Relaxed structures: ZrTiN2

The Ti and Zr atoms of ZrTiN2 were arranged in different patterns on the sites that they share. All patterns used one cell of 16 atoms with 8 of these sites, and the atoms and the lattice relaxed.

ZrTiN2 (C2), relaxed in r2SCAN+D3(BJ)-ATM:
{"group": "C2", "cell": {"a": 10.822, "b": 6.261, "c": 5.399, "beta": 109.37}, "sites": [["N", "4c", 0.1224, 0.744, 0.2461], ["N", "4c", 0.125, 0.5057, 0.7623], ["N", "4c", 0.125, 0.2557, 0.2369], ["N", "4c", 0.1277, 0.9949, 0.7544], ["Ti", "2a", 0, 0.5058, 0], ["Ti", "2b", 0, 0.7464, 0.5], ["Ti", "4c", 0.2453, 0.7485, 0.9904], ["Zr", "2a", 0, 0.9956, 0], ["Zr", "2b", 0, 0.2549, 0.5], ["Zr", "4c", 0.2487, 0.4999, 0.4984]]}

ZrTiN2 (P2/m), relaxed in r2SCAN:
{"group": "P2/m", "cell": {"a": 3.142, "b": 3.141, "c": 4.427, "beta": 90.02}, "sites": [["N", "1b", 0, 0.5, 0], ["N", "1g", 0.5, 0, 0.5], ["Ti", "1d", 0.5, 0, 0], ["Zr", "1f", 0, 0.5, 0.5]]}

ZrTiN2 (P2/m), relaxed in PBEsol:
{"group": "P2/m", "cell": {"a": 3.12, "b": 3.118, "c": 4.396, "beta": 90.02}, "sites": [["N", "1b", 0, 0.5, 0], ["N", "1g", 0.5, 0, 0.5], ["Ti", "1d", 0.5, 0, 0], ["Zr", "1f", 0, 0.5, 0.5]]}

ZrTiN2 (P2/m), relaxed in r2SCAN+D3(BJ)-ATM:
{"group": "P2/m", "cell": {"a": 3.135, "b": 3.133, "c": 4.417, "beta": 90.01}, "sites": [["N", "1b", 0, 0.5, 0], ["N", "1g", 0.5, 0, 0.5], ["Ti", "1d", 0.5, 0, 0], ["Zr", "1f", 0, 0.5, 0.5]]}

ZrTiN2 (Cm), relaxed in r2SCAN:
{"group": "Cm", "cell": {"a": 10.831, "b": 6.274, "c": 5.409, "beta": 109.45}, "sites": [["N", "2a", 0.1208, 0, 0.7581], ["N", "2a", 0.1212, 0.5, 0.7559], ["N", "2a", 0.3577, 0.5, 0.2437], ["N", "2a", 0.3626, 0, 0.2267], ["N", "4b", 0.1184, 0.2603, 0.24], ["N", "4b", 0.3626, 0.2508, 0.751], ["Ti", "2a", 0.2364, 0.5, 0.4825], ["Ti", "2a", 0.4952, 0, 0.0071], ["Ti", "4b", 0.2396, 0.2571, 0.9959], ["Zr", "2a", 0.242, 0, 0.4988], ["Zr", "2a", 0.4883, 0.5, 0.9941], ["Zr", "4b", 0.4911, 0.2462, 0.4963]]}

ZrTiN2 (Cm), relaxed in PBEsol:
{"group": "Cm", "cell": {"a": 10.754, "b": 6.224, "c": 5.371, "beta": 109.45}, "sites": [["N", "2a", 0.1241, 0.5, 0.7746], ["N", "2a", 0.1295, 0, 0.7567], ["N", "2a", 0.3651, 0, 0.2437], ["N", "2a", 0.3652, 0.5, 0.241], ["N", "4b", 0.1242, 0.2494, 0.2484], ["N", "4b", 0.3681, 0.2381, 0.7603], ["Ti", "2a", 0.249, 0, 0.5134], ["Ti", "2a", 0.4924, 0, 0.9962], ["Ti", "4b", 0.2468, 0.2438, 0.0045], ["Zr", "2a", 0.2449, 0.5, 0.5029], ["Zr", "2a", 0.4978, 0.5, 0.0048], ["Zr", "4b", 0.4956, 0.2467, 0.5035]]}

ZrTiN2 (Cm), relaxed in r2SCAN+D3(BJ)-ATM:
{"group": "Cm", "cell": {"a": 10.807, "b": 6.257, "c": 5.397, "beta": 109.44}, "sites": [["N", "2a", 0.1209, 0, 0.7584], ["N", "2a", 0.1213, 0.5, 0.756], ["N", "2a", 0.3575, 0.5, 0.2436], ["N", "2a", 0.3625, 0, 0.2264], ["N", "4b", 0.1184, 0.2605, 0.2399], ["N", "4b", 0.3625, 0.2508, 0.7511], ["Ti", "2a", 0.2365, 0.5, 0.4835], ["Ti", "2a", 0.4951, 0, 0.0064], ["Ti", "4b", 0.2396, 0.2568, 0.9958], ["Zr", "2a", 0.2419, 0, 0.4984], ["Zr", "2a", 0.4885, 0.5, 0.9945], ["Zr", "4b", 0.4911, 0.2464, 0.4963]]}

ZrTiN2 (C2/m), relaxed in r2SCAN:
{"group": "C2/m", "cell": {"a": 5.422, "b": 3.131, "c": 5.394, "beta": 109.52}, "sites": [["N", "4i", 0.2445, 0.5, 0.2334], ["Ti", "2a", 0, 0, 0], ["Zr", "2d", 0, 0.5, 0.5]]}

ZrTiN2 (C2/m), relaxed in PBEsol:
{"group": "C2/m", "cell": {"a": 5.381, "b": 3.106, "c": 5.358, "beta": 109.5}, "sites": [["N", "4i", 0.2442, 0.5, 0.2324], ["Ti", "2a", 0, 0, 0], ["Zr", "2d", 0, 0.5, 0.5]]}

ZrTiN2 (C2/m), relaxed in r2SCAN+D3(BJ)-ATM:
{"group": "C2/m", "cell": {"a": 5.408, "b": 3.122, "c": 5.383, "beta": 109.5}, "sites": [["N", "4i", 0.2444, 0.5, 0.2331], ["Ti", "2a", 0, 0, 0], ["Zr", "2d", 0, 0.5, 0.5]]}
